Relaxed structures: CdZnSSe

In CdZnSSe, every Zn atom was replaced by Be, Mg, Hg or Pb. Each began in the structure of CdZnSSe, and the atoms and the lattice relaxed within its symmetry.

CdZnSSe (R3m), relaxed in HSE06 (VASP):
{"group": "R3m", "cell": {"a": 4.079, "c": 40.417}, "sites": [["Cd", "3a", 0, 0, 0.2555], ["Cd", "3a", 0, 0, 0.4961], ["S", "3a", 0, 0, 0.686], ["S", "3a", 0, 0, 0.9448], ["Se", "3a", 0, 0, 0.1902], ["Se", "3a", 0, 0, 0.4308], ["Zn", "3a", 0, 0, 0.0027], ["Zn", "3a", 0, 0, 0.744]]}

CdZnSSe (R3m), relaxed in LDA (SIESTA):
{"group": "R3m", "cell": {"a": 3.978, "c": 39.465}, "sites": [["Cd", "3a", 0, 0, 0.2559], ["Cd", "3a", 0, 0, 0.4957], ["S", "3a", 0, 0, 0.6856], ["S", "3a", 0, 0, 0.9453], ["Se", "3a", 0, 0, 0.1905], ["Se", "3a", 0, 0, 0.4304], ["Zn", "3a", 0, 0, 0.0032], ["Zn", "3a", 0, 0, 0.7435]]}

CdBeSSe (R3m), relaxed in HSE06 (VASP):
{"group": "R3m", "cell": {"a": 3.864, "c": 39.15}, "sites": [["Be", "3a", 0, 0, 0.0049], ["Be", "3a", 0, 0, 0.7401], ["Cd", "3a", 0, 0, 0.2576], ["Cd", "3a", 0, 0, 0.4914], ["S", "3a", 0, 0, 0.6873], ["S", "3a", 0, 0, 0.9525], ["Se", "3a", 0, 0, 0.1913], ["Se", "3a", 0, 0, 0.4249]]}

CdBeSSe (R3m), relaxed in PBEsol (VASP):
{"group": "R3m", "cell": {"a": 3.836, "c": 38.953}, "sites": [["Be", "3a", 0, 0, 0.005], ["Be", "3a", 0, 0, 0.7404], ["Cd", "3a", 0, 0, 0.2574], ["Cd", "3a", 0, 0, 0.4913], ["S", "3a", 0, 0, 0.6872], ["S", "3a", 0, 0, 0.9524], ["Se", "3a", 0, 0, 0.1914], ["Se", "3a", 0, 0, 0.4249]]}

CdBeSSe (R3m), relaxed in r2SCAN (VASP):
{"group": "R3m", "cell": {"a": 3.866, "c": 39.244}, "sites": [["Be", "3a", 0, 0, 0.0047], ["Be", "3a", 0, 0, 0.7402], ["Cd", "3a", 0, 0, 0.2574], ["Cd", "3a", 0, 0, 0.4914], ["S", "3a", 0, 0, 0.6874], ["S", "3a", 0, 0, 0.9524], ["Se", "3a", 0, 0, 0.1914], ["Se", "3a", 0, 0, 0.4251]]}

CdMgSSe (R3m), relaxed in HSE06 (VASP):
{"group": "R3m", "cell": {"a": 4.179, "c": 40.91}, "sites": [["Cd", "3a", 0, 0, 0.502], ["Cd", "3a", 0, 0, 0.7455], ["Mg", "3a", 0, 0, 0.2545], ["Mg", "3a", 0, 0, 0.9984], ["S", "3a", 0, 0, 0.0581], ["S", "3a", 0, 0, 0.3144], ["Se", "3a", 0, 0, 0.5668], ["Se", "3a", 0, 0, 0.8104]]}

CdMgSSe (R3m), relaxed in PBEsol (VASP):
{"group": "R3m", "cell": {"a": 4.158, "c": 40.625}, "sites": [["Cd", "3a", 0, 0, 0.5017], ["Cd", "3a", 0, 0, 0.7455], ["Mg", "3a", 0, 0, 0.2544], ["Mg", "3a", 0, 0, 0.9986], ["S", "3a", 0, 0, 0.0586], ["S", "3a", 0, 0, 0.3146], ["Se", "3a", 0, 0, 0.5664], ["Se", "3a", 0, 0, 0.8103]]}

CdHgSSe (R3m), relaxed in HSE06 (VASP):
{"group": "R3m", "cell": {"a": 4.266, "c": 41.874}, "sites": [["Cd", "3a", 0, 0, 0.2532], ["Cd", "3a", 0, 0, 0.5002], ["Hg", "3a", 0, 0, 0.7468], ["Hg", "3a", 0, 0, 0.9998], ["S", "3a", 0, 0, 0.6856], ["S", "3a", 0, 0, 0.9382], ["Se", "3a", 0, 0, 0.1895], ["Se", "3a", 0, 0, 0.4367]]}

CdHgSSe (R3m), relaxed in PBEsol (VASP):
{"group": "R3m", "cell": {"a": 4.233, "c": 41.53}, "sites": [["Cd", "3a", 0, 0, 0.4997], ["Cd", "3a", 0, 0, 0.7468], ["Hg", "3a", 0, 0, 0.0003], ["Hg", "3a", 0, 0, 0.2533], ["S", "3a", 0, 0, 0.062], ["S", "3a", 0, 0, 0.3145], ["Se", "3a", 0, 0, 0.5631], ["Se", "3a", 0, 0, 0.8104]]}

CdPbSSe (R3m), unstable to distortion according to a learned potential, relaxed in HSE06 (VASP):
{"group": "R3m", "cell": {"a": 4.293, "c": 47.864}, "sites": [["Cd", "3a", 0, 0, 0.4945], ["Cd", "3a", 0, 0, 0.7532], ["Pb", "3a", 0, 0, 0.0069], ["Pb", "3a", 0, 0, 0.2487], ["S", "3a", 0, 0, 0.0716], ["S", "3a", 0, 0, 0.3132], ["Se", "3a", 0, 0, 0.5518], ["Se", "3a", 0, 0, 0.8103]]}

CdPbSSe (R3m), unstable to distortion according to a learned potential, relaxed in PBEsol (VASP):
{"group": "R3m", "cell": {"a": 4.247, "c": 47.297}, "sites": [["Cd", "3a", 0, 0, 0.4947], ["Cd", "3a", 0, 0, 0.753], ["Pb", "3a", 0, 0, 0.0073], ["Pb", "3a", 0, 0, 0.2494], ["S", "3a", 0, 0, 0.0712], ["S", "3a", 0, 0, 0.3128], ["Se", "3a", 0, 0, 0.5516], ["Se", "3a", 0, 0, 0.8099]]}

CdPbSSe (R3m), unstable to distortion according to a learned potential, relaxed in LDA (SIESTA):
{"group": "R3m", "cell": {"a": 4.187, "c": 46.894}, "sites": [["Cd", "3a", 0, 0, 0.4944], ["Cd", "3a", 0, 0, 0.7532], ["Pb", "3a", 0, 0, 0.0082], ["Pb", "3a", 0, 0, 0.2497], ["S", "3a", 0, 0, 0.0717], ["S", "3a", 0, 0, 0.3124], ["Se", "3a", 0, 0, 0.5508], ["Se", "3a", 0, 0, 0.8096]]}
